Relaxed structures: BiInSe3

A uniaxial stress strained a sheet of BiInSe3 in its plane, at right angles to a shortest lattice vector. Positive strain is tensile. The atoms and the rest of the lattice relaxed, so that the only stress is the imposed one.

A sheet of BiInSe3, +1.2% uniaxial strain in its plane, at right angles to a shortest lattice vector, relaxed in PBE (Quantum ESPRESSO):
10
Lattice="7.1998 0 0 0 4.0635 0 0 0 19.7617" pbc="T T F"
Se 5.934 0 6.488
Se 2.447 2.032 6.569
In 3.593 0 7.992
Bi 0 2.032 7.992
Se 4.612 2.032 9.792
Se 1.378 0 9.969
Bi 5.99 0 11.77
In 2.396 2.032 11.769
Se 3.543 0 13.193
Se 0.056 2.032 13.274

A sheet of BiInSe3, +2.4% uniaxial strain in its plane, at right angles to a shortest lattice vector, relaxed in PBE (Quantum ESPRESSO):
10
Lattice="7.2852 0 0 0 4.0479 0 0 0 19.7617" pbc="T T F"
Se 6.008 0 6.494
Se 2.471 2.024 6.586
In 3.647 0 7.993
Bi 0 2.024 7.997
Se 4.668 2.024 9.777
Se 1.392 0 9.984
Bi 6.06 0 11.765
In 2.413 2.024 11.768
Se 3.589 0 13.176
Se 0.052 2.024 13.268

A sheet of BiInSe3, +3.6% uniaxial strain in its plane, at right angles to a shortest lattice vector, relaxed in PBE (Quantum ESPRESSO):
10
Lattice="7.3705 0 0 0 4.0337 0 0 0 19.7617" pbc="T T F"
Se 6.088 0 6.498
Se 2.498 2.017 6.605
In 3.707 0 7.99
Bi 0.001 2.017 8.003
Se 4.728 2.017 9.76
Se 1.403 0 10.001
Bi 6.13 0 11.759
In 2.424 2.017 11.772
Se 3.633 0 13.157
Se 0.044 2.017 13.264

A sheet of BiInSe3, +3.6% uniaxial strain in its plane, at right angles to a shortest lattice vector, other dimensions held, relaxed in PBE (Quantum ESPRESSO):
10
Lattice="7.3705 0 0 0 4.0786 0 0 0 19.7617" pbc="T T F"
Se 6.079 0 6.53
Se 2.495 2.039 6.619
In 3.689 0 8.004
Bi 0 2.039 8.014
Se 4.719 2.039 9.778
Se 1.412 0 9.984
Bi 6.132 0 11.747
In 2.442 2.039 11.758
Se 3.637 0 13.142
Se 0.052 2.039 13.232
